Relaxed structures: SnZnSSe

In a sheet of SnZnSSe, one Zn atom in 9 was replaced by Ga, Cd or In. All runs used one cell of 36 atoms, in which the atoms and the in-plane lattice relaxed.

A sheet of SnZnSSe, relaxed in r2SCAN:
36
Lattice="11.6301 0 0 -5.8151 10.072 0 0 0 17.944" pbc="T T F"
S 0 0 6.549
S 3.877 0 6.549
S 7.753 0 6.549
S -1.938 3.357 6.549
S 1.938 3.357 6.549
S 5.815 3.357 6.549
S -3.877 6.715 6.549
S 0 6.715 6.549
S 3.877 6.715 6.549
Zn 1.938 1.119 6.823
Zn 5.815 1.119 6.823
Zn 9.692 1.119 6.823
Zn 0 4.476 6.823
Zn 3.877 4.476 6.823
Zn 7.753 4.476 6.823
Zn -1.938 7.834 6.823
Zn 1.938 7.834 6.823
Zn 5.815 7.834 6.823
Sn 1.938 1.119 9.917
Sn 5.815 1.119 9.917
Sn 9.692 1.119 9.917
Sn 0 4.476 9.917
Sn 3.877 4.476 9.917
Sn 7.753 4.476 9.917
Sn -1.938 7.834 9.917
Sn 1.938 7.834 9.917
Sn 5.815 7.834 9.917
Se 0 0 11.447
Se 3.877 0 11.447
Se 7.753 0 11.447
Se -1.938 3.357 11.447
Se 1.938 3.357 11.447
Se 5.815 3.357 11.447
Se -3.877 6.715 11.447
Se 0 6.715 11.447
Se 3.877 6.715 11.447

A sheet of SnZnSSe, relaxed in PBEsol:
36
Lattice="11.5444 0 0 -5.7722 9.9977 0 0 0 17.944" pbc="T T F"
S 0 0 6.579
S 3.848 0 6.579
S 7.696 0 6.579
S -1.924 3.333 6.579
S 1.924 3.333 6.579
S 5.772 3.333 6.579
S -3.848 6.665 6.579
S 0 6.665 6.579
S 3.848 6.665 6.579
Zn 1.924 1.111 6.923
Zn 5.772 1.111 6.923
Zn 9.62 1.111 6.923
Zn 0 4.443 6.923
Zn 3.848 4.443 6.923
Zn 7.696 4.443 6.923
Zn -1.924 7.776 6.923
Zn 1.924 7.776 6.923
Zn 5.772 7.776 6.923
Sn 1.924 1.111 9.846
Sn 5.772 1.111 9.846
Sn 9.62 1.111 9.846
Sn 0 4.443 9.846
Sn 3.848 4.443 9.846
Sn 7.696 4.443 9.846
Sn -1.924 7.776 9.846
Sn 1.924 7.776 9.846
Sn 5.772 7.776 9.846
Se 0 0 11.388
Se 3.848 0 11.388
Se 7.696 0 11.388
Se -1.924 3.333 11.388
Se 1.924 3.333 11.388
Se 5.772 3.333 11.388
Se -3.848 6.665 11.388
Se 0 6.665 11.388
Se 3.848 6.665 11.388

A sheet of SnZnSSe, relaxed in r2SCAN+D3(BJ)-ATM:
36
Lattice="11.596 0 0 -5.798 10.0425 0 0 0 17.944" pbc="T T F"
S 0 0 6.565
S 3.865 0 6.565
S 7.731 0 6.565
S -1.933 3.347 6.565
S 1.933 3.347 6.565
S 5.798 3.347 6.565
S -3.865 6.695 6.565
S 0 6.695 6.565
S 3.865 6.695 6.565
Zn 1.933 1.116 6.86
Zn 5.798 1.116 6.86
Zn 9.663 1.116 6.86
Zn 0 4.463 6.86
Zn 3.865 4.463 6.86
Zn 7.731 4.463 6.86
Zn -1.933 7.811 6.86
Zn 1.933 7.811 6.86
Zn 5.798 7.811 6.86
Sn 1.933 1.116 9.891
Sn 5.798 1.116 9.891
Sn 9.663 1.116 9.891
Sn 0 4.463 9.891
Sn 3.865 4.463 9.891
Sn 7.731 4.463 9.891
Sn -1.933 7.811 9.891
Sn 1.933 7.811 9.891
Sn 5.798 7.811 9.891
Se 0 0 11.421
Se 3.865 0 11.421
Se 7.731 0 11.421
Se -1.933 3.347 11.421
Se 1.933 3.347 11.421
Se 5.798 3.347 11.421
Se -3.865 6.695 11.421
Se 0 6.695 11.421
Se 3.865 6.695 11.421

A sheet of SnZnSSe, relaxed in HSE06:
36
Lattice="11.6832 0 0 -5.8416 10.1179 0 0 0 17.944" pbc="T T F"
S 0 0 6.532
S 3.894 0 6.532
S 7.789 0 6.532
S -1.947 3.373 6.532
S 1.947 3.373 6.532
S 5.842 3.373 6.532
S -3.894 6.745 6.532
S 0 6.745 6.532
S 3.894 6.745 6.532
Zn 1.947 1.124 6.73
Zn 5.842 1.124 6.73
Zn 9.736 1.124 6.73
Zn 0 4.497 6.73
Zn 3.894 4.497 6.73
Zn 7.789 4.497 6.73
Zn -1.947 7.87 6.73
Zn 1.947 7.87 6.73
Zn 5.842 7.87 6.73
Sn 1.947 1.124 9.978
Sn 5.842 1.124 9.978
Sn 9.736 1.124 9.978
Sn 0 4.497 9.978
Sn 3.894 4.497 9.978
Sn 7.789 4.497 9.978
Sn -1.947 7.87 9.978
Sn 1.947 7.87 9.978
Sn 5.842 7.87 9.978
Se 0 0 11.496
Se 3.894 0 11.496
Se 7.789 0 11.496
Se -1.947 3.373 11.496
Se 1.947 3.373 11.496
Se 5.842 3.373 11.496
Se -3.894 6.745 11.496
Se 0 6.745 11.496
Se 3.894 6.745 11.496

A sheet of SnZnSSe, relaxed in HSE12s:
36
Lattice="11.6841 0 0 -5.8421 10.1187 0 0 0 17.944" pbc="T T F"
S 0 0 6.534
S 3.895 0 6.534
S 7.789 0 6.534
S -1.947 3.373 6.534
S 1.947 3.373 6.534
S 5.842 3.373 6.534
S -3.895 6.746 6.534
S 0 6.746 6.534
S 3.895 6.746 6.534
Zn 1.947 1.124 6.71
Zn 5.842 1.124 6.71
Zn 9.737 1.124 6.71
Zn 0 4.497 6.71
Zn 3.895 4.497 6.71
Zn 7.789 4.497 6.71
Zn -1.947 7.87 6.71
Zn 1.947 7.87 6.71
Zn 5.842 7.87 6.71
Sn 1.947 1.124 9.992
Sn 5.842 1.124 9.992
Sn 9.737 1.124 9.992
Sn 0 4.497 9.992
Sn 3.895 4.497 9.992
Sn 7.789 4.497 9.992
Sn -1.947 7.87 9.992
Sn 1.947 7.87 9.992
Sn 5.842 7.87 9.992
Se 0 0 11.5
Se 3.895 0 11.5
Se 7.789 0 11.5
Se -1.947 3.373 11.5
Se 1.947 3.373 11.5
Se 5.842 3.373 11.5
Se -3.895 6.746 11.5
Se 0 6.746 11.5
Se 3.895 6.746 11.5

Ga substituting for Zn in a sheet of SnZnSSe, 1 in 9, spin-polarized, relaxed in r2SCAN:
36
Lattice="11.5599 0 0 -5.7799 10.0112 0 0 0 17.944" pbc="T T F"
S -1.923 3.335 6.446
S 5.776 3.335 6.446
S -3.853 6.678 6.446
S 0.045 0.026 6.499
S 3.809 0.026 6.499
S 1.927 3.285 6.499
S 0.001 6.675 6.54
S 3.852 6.675 6.54
S 1.927 10.01 6.54
Zn 7.707 4.449 6.783
Zn 5.788 1.136 6.932
Zn 9.625 1.136 6.932
Zn -0.024 4.445 6.932
Zn 3.878 4.445 6.932
Zn -1.943 7.768 6.932
Zn 5.796 7.768 6.932
Zn 1.927 7.786 6.975
Ga 1.927 1.112 7.138
Sn 5.738 1.153 9.877
Sn 9.675 1.153 9.877
Sn -0.014 4.393 9.877
Sn 3.867 4.393 9.877
Sn 7.707 4.449 9.877
Sn -1.983 7.803 9.877
Sn 1.927 7.786 9.869
Sn 5.836 7.803 9.877
Sn 1.927 1.112 9.959
Se 7.707 0.003 11.367
Se 5.792 3.344 11.435
Se 9.621 3.344 11.435
Se 1.927 3.361 11.435
Se -0.002 6.673 11.367
Se 3.856 6.673 11.367
Se 7.707 6.66 11.435
Se -1.906 9.999 11.435
Se 5.76 9.999 11.435

Cd substituting for Zn in a sheet of SnZnSSe, 1 in 9, relaxed in r2SCAN:
36
Lattice="11.6619 -0.0011 0 -5.8319 10.1011 0 0 0 17.944" pbc="T T F"
S 5.718 10.044 6.103
S -0.003 6.741 6.303
S 5.833 3.377 6.388
S 1.938 3.485 6.429
S -1.853 10.051 6.429
Zn 9.736 1.096 6.727
Zn 5.809 7.897 6.727
Zn 5.834 1.151 6.778
S -1.941 3.365 6.765
Zn -0.002 4.544 6.763
Zn 3.906 4.49 6.778
S -3.896 6.751 6.765
Zn -1.906 7.841 6.763
Zn 1.897 7.839 6.804
S 7.772 0.001 6.867
Zn 7.747 4.482 6.854
S 3.879 6.744 6.867
Cd 1.877 1.093 7.004
Sn 9.79 1.083 9.932
Sn 5.793 1.18 9.937
Sn 3.911 4.44 9.937
Sn 0 4.548 9.943
Sn 7.707 4.459 9.93
Sn -1.901 7.841 9.943
Sn 1.859 7.816 9.929
Sn 5.825 7.95 9.932
Sn 1.876 1.092 10.078
Se 7.763 0.008 11.385
Se 9.705 3.368 11.399
Se 3.881 6.732 11.385
Se 7.762 6.734 11.399
Se 1.925 3.376 11.476
Se -1.953 10.094 11.476
Se 11.65 0.001 11.627
Se 5.821 3.37 11.55
Se -0.03 6.726 11.567

Cd substituting for Zn in a sheet of SnZnSSe, 1 in 9, relaxed in PBEsol:
36
Lattice="11.5259 -0.0022 0 -5.7649 9.9851 0 0 0 17.944" pbc="T T F"
S 5.658 9.933 6.018
S -0.008 6.661 6.209
S 5.77 3.34 6.267
S 1.917 3.436 6.462
S -1.838 9.94 6.462
Zn 9.653 1.062 6.79
Zn 5.738 7.842 6.79
Zn 5.756 1.169 6.868
S -1.914 3.323 6.939
Zn 3.882 4.414 6.868
Zn 7.627 4.412 6.931
Zn 0.014 4.522 6.881
S -3.851 6.68 6.939
Zn -1.849 7.749 6.881
Zn 1.842 7.729 6.882
S 7.683 0.002 7.045
S 3.836 6.666 7.045
Cd 1.828 1.064 7.066
Sn 9.726 1.034 9.841
Sn 5.751 7.92 9.841
Sn 5.723 1.218 9.86
Sn 3.908 4.36 9.86
Sn 7.564 4.376 9.856
Sn 0.002 4.546 9.865
Sn -1.834 7.727 9.865
Sn 1.789 7.699 9.859
Sn 1.811 1.054 10.03
Se 7.673 0.013 11.285
Se 9.595 3.324 11.287
Se 3.84 6.652 11.285
Se 7.669 6.661 11.287
Se 1.901 3.35 11.386
Se -1.921 9.97 11.386
Se 5.745 3.326 11.572
Se -0.043 6.641 11.583
Se 11.511 -0.002 11.651

Cd substituting for Zn in a sheet of SnZnSSe, 1 in 9, relaxed in HSE06:
36
Lattice="11.6672 -0.0021 0 -5.8355 10.1073 0 0 0 17.944" pbc="T T F"
S 5.729 10.055 6.004
S 0.004 6.75 6.092
S 5.847 3.385 6.237
S 1.942 3.476 6.421
S -1.862 10.065 6.421
Zn 9.738 1.089 6.641
Zn -0.009 4.559 6.616
Zn -1.899 7.834 6.616
Zn 5.804 7.902 6.641
Zn 5.852 1.158 6.661
Zn 3.921 4.503 6.661
Zn 7.754 4.486 6.745
Zn 1.893 7.84 6.686
S -1.936 3.366 6.822
S -3.896 6.761 6.822
S 3.877 6.751 6.931
S 1.942 10.103 6.931
Cd 1.863 1.084 6.976
Sn 9.796 1.082 10.001
Sn 5.801 1.208 10.009
Sn 3.938 4.433 10.009
Sn 7.689 4.448 10.012
Sn -0.012 4.582 10.02
Sn -1.881 7.82 10.02
Sn 1.831 7.805 10.007
Sn 5.827 7.956 10.001
Sn 1.865 1.086 10.111
Se 7.763 0.004 11.44
Se 3.877 6.734 11.44
Se 1.924 3.367 11.503
Se 9.707 3.369 11.459
Se 7.764 6.736 11.459
Se -1.966 10.103 11.503
Se -0.002 0.008 11.685
Se 5.819 3.369 11.659
Se -0.031 6.729 11.685

Cd substituting for Zn in a sheet of SnZnSSe, 1 in 9, relaxed in HSE12s:
36
Lattice="11.6337 0.003 0 -5.8142 10.0705 0 0 0 17.944" pbc="T T F"
S 5.734 10.033 5.825
S 0.017 6.733 5.922
S 5.803 3.359 6.093
Zn 9.722 1.092 6.515
Zn 5.799 7.888 6.515
Zn 7.716 4.464 6.6
Zn -0.023 4.574 6.566
Zn -1.873 7.778 6.566
Zn 1.886 7.812 6.613
Zn 5.849 1.179 6.687
S -1.936 3.358 6.666
Zn 3.937 4.489 6.687
S -3.882 6.729 6.666
S 3.879 6.744 6.827
S 1.958 10.071 6.827
Cd 1.83 1.065 6.865
S 1.922 3.515 6.979
S -1.817 9.991 6.979
Sn 9.779 1.084 10.046
Sn 5.812 1.25 10.037
Sn 3.98 4.422 10.037
Sn 1.81 7.768 10.028
Sn 5.82 7.941 10.046
Sn 1.81 1.054 10.095
Sn 7.657 4.43 10.081
Sn -0.055 4.595 10.056
Sn -1.87 7.739 10.056
Se 1.922 3.366 11.449
Se 3.857 6.723 11.449
Se -1.946 10.066 11.449
Se 1.929 10.063 11.449
Se 9.67 3.35 11.521
Se 7.728 6.713 11.521
Se 5.808 3.362 11.741
Se -0.006 6.719 11.747
Se 5.794 10.068 11.74

In substituting for Zn in a sheet of SnZnSSe, 1 in 9, spin-polarized, relaxed in r2SCAN:
36
Lattice="11.6711 0 0 -5.8356 10.1075 0 0 0 17.944" pbc="T T F"
S 1.945 3.399 6.343
S -1.919 10.092 6.343
S 5.809 10.092 6.343
S 7.781 0 6.562
S -1.94 3.366 6.575
S 5.831 3.366 6.575
S -3.89 6.744 6.575
S 0 6.738 6.562
S 3.89 6.738 6.562
Zn 5.833 1.114 6.832
Zn 9.729 1.114 6.832
Zn 0.009 4.494 6.832
Zn 3.881 4.494 6.832
Zn 7.781 4.492 6.846
Zn -1.939 7.868 6.832
Zn 5.829 7.868 6.832
Zn 1.945 7.861 6.867
In 1.945 1.123 7.372
Sn 7.781 4.492 9.846
Sn 1.945 7.861 9.841
Sn 5.782 1.103 9.872
Sn 9.779 1.103 9.872
Sn 0.044 4.456 9.872
Sn 3.847 4.456 9.872
Sn -1.955 7.918 9.872
Sn 5.845 7.918 9.872
Sn 1.945 1.123 10.403
Se 7.781 0.018 11.332
Se -0.016 6.729 11.332
Se 3.906 6.729 11.332
Se -1.943 3.368 11.362
Se 5.834 3.368 11.362
Se -3.89 6.74 11.362
Se 1.945 3.562 11.566
Se -1.779 10.011 11.566
Se 5.669 10.011 11.566

In substituting for Zn in a sheet of SnZnSSe, 1 in 9, spin-polarized, relaxed in PBEsol:
36
Lattice="11.5726 0 0 -5.7863 10.0222 0 0 0 17.944" pbc="T T F"
S 1.929 3.368 6.362
S -1.905 10.009 6.362
S 5.763 10.009 6.362
S 7.715 0.001 6.583
S -1.922 3.337 6.601
S 5.779 3.337 6.601
S -3.858 6.69 6.601
S -0.001 6.681 6.583
S 3.858 6.681 6.583
Zn 5.779 1.101 6.916
Zn 9.651 1.101 6.916
Zn 0.015 4.454 6.916
Zn 3.843 4.454 6.916
Zn 7.715 4.454 6.913
Zn -1.922 7.808 6.916
Zn 1.929 7.795 6.942
Zn 5.779 7.808 6.916
In 1.929 1.114 7.398
Sn 5.722 1.095 9.815
Sn 9.708 1.095 9.815
Sn 0.048 4.408 9.815
Sn 3.809 4.408 9.815
Sn 7.715 4.454 9.783
Sn 1.929 7.795 9.788
Sn -1.945 7.86 9.815
Sn 5.802 7.86 9.815
Sn 1.929 1.114 10.376
Se 7.715 0.023 11.284
Se -1.926 3.339 11.313
Se 5.784 3.339 11.313
Se -3.858 6.684 11.313
Se -0.02 6.67 11.284
Se 3.877 6.67 11.284
Se 1.929 3.53 11.536
Se -1.765 9.928 11.536
Se 5.623 9.928 11.536

In substituting for Zn in a sheet of SnZnSSe, 1 in 9, spin-polarized, relaxed in r2SCAN+D3(BJ)-ATM:
36
Lattice="11.6307 0 0 -5.8154 10.0725 0 0 0 17.944" pbc="T T F"
S 1.938 3.39 6.353
S -1.91 10.056 6.353
S 5.787 10.056 6.353
S 7.754 0 6.575
S -1.933 3.354 6.588
S 5.81 3.354 6.588
S -3.877 6.721 6.588
S 0 6.715 6.575
S 3.877 6.715 6.575
Zn 5.812 1.11 6.866
Zn 9.695 1.11 6.866
Zn 0.009 4.479 6.866
Zn 3.868 4.479 6.866
Zn 7.754 4.477 6.873
Zn -1.932 7.841 6.866
Zn 1.938 7.834 6.897
Zn 5.809 7.841 6.866
In 1.938 1.119 7.361
Sn 7.754 4.477 9.826
Sn 1.938 7.834 9.825
Sn 5.758 1.1 9.853
Sn 9.75 1.1 9.853
Sn 0.046 4.437 9.853
Sn 3.831 4.437 9.853
Sn -1.95 7.894 9.853
Sn 5.827 7.894 9.853
Sn 1.938 1.119 10.37
Se 7.754 0.021 11.314
Se -1.936 3.356 11.341
Se 5.813 3.356 11.341
Se -3.877 6.717 11.341
Se -0.018 6.705 11.314
Se 3.895 6.705 11.314
Se 1.938 3.538 11.548
Se -1.782 9.982 11.548
Se 5.659 9.982 11.548

In substituting for Zn in a sheet of SnZnSSe, 1 in 9, spin-polarized, relaxed in HSE06:
36
Lattice="11.7156 0 0 -5.8578 10.146 0 0 0 17.944" pbc="T T F"
S 0.003 0.002 6.312
S 3.903 0.002 6.312
S 1.953 3.379 6.312
S 7.81 0.002 6.553
S -1.946 3.378 6.59
S 5.851 3.378 6.59
S -3.905 6.772 6.59
S -0.002 6.763 6.553
S 3.907 6.763 6.553
Zn 5.845 1.112 6.738
Zn 9.776 1.112 6.738
Zn 0.02 4.506 6.738
Zn 3.886 4.506 6.738
Zn -1.946 7.91 6.738
Zn 5.851 7.91 6.738
Zn 7.81 4.509 6.764
Zn 1.953 7.891 6.762
In 1.953 1.127 7.408
Sn 5.804 1.104 9.922
Sn 9.816 1.104 9.922
Sn 0.047 4.475 9.922
Sn 3.858 4.475 9.922
Sn 7.81 4.509 9.896
Sn -1.959 7.95 9.922
Sn 1.953 7.891 9.878
Sn 5.864 7.95 9.922
Sn 1.953 1.127 10.467
Se 7.81 0.016 11.367
Se -1.947 3.379 11.399
Se 5.852 3.379 11.399
Se -3.905 6.771 11.399
Se -0.014 6.756 11.367
Se 3.919 6.756 11.367
Se 1.953 3.585 11.609
Se -1.777 10.045 11.609
Se 5.682 10.045 11.609

In substituting for Zn in a sheet of SnZnSSe, 1 in 9, spin-polarized, relaxed in HSE12s:
36
Lattice="11.7174 0 0 -5.8587 10.1476 0 0 0 17.944" pbc="T T F"
S 0.005 0.003 6.334
S 3.901 0.003 6.334
S 1.953 3.377 6.334
S 7.812 0.002 6.548
S -0.001 6.764 6.548
S 3.907 6.764 6.548
S -1.947 3.379 6.584
S 5.853 3.379 6.584
S -3.906 6.772 6.584
Zn 5.849 1.115 6.734
Zn 9.774 1.115 6.734
Zn 0.015 4.508 6.734
Zn 3.89 4.508 6.734
Zn 7.812 4.51 6.747
Zn -1.947 7.907 6.734
Zn 1.953 7.893 6.749
Zn 5.853 7.907 6.734
In 1.953 1.128 7.405
Sn 5.812 1.106 9.929
Sn 9.811 1.106 9.929
Sn 0.042 4.48 9.929
Sn 3.864 4.48 9.929
Sn 7.812 4.51 9.907
Sn -1.958 7.944 9.929
Sn 1.953 7.893 9.89
Sn 5.863 7.944 9.929
Sn 1.953 1.128 10.456
Se 7.812 0.015 11.371
Se -1.947 3.379 11.401
Se 5.853 3.379 11.401
Se -3.906 6.772 11.401
Se -0.013 6.758 11.371
Se 3.919 6.758 11.371
Se 1.953 3.58 11.592
Se -1.782 10.049 11.592
Se 5.688 10.049 11.592
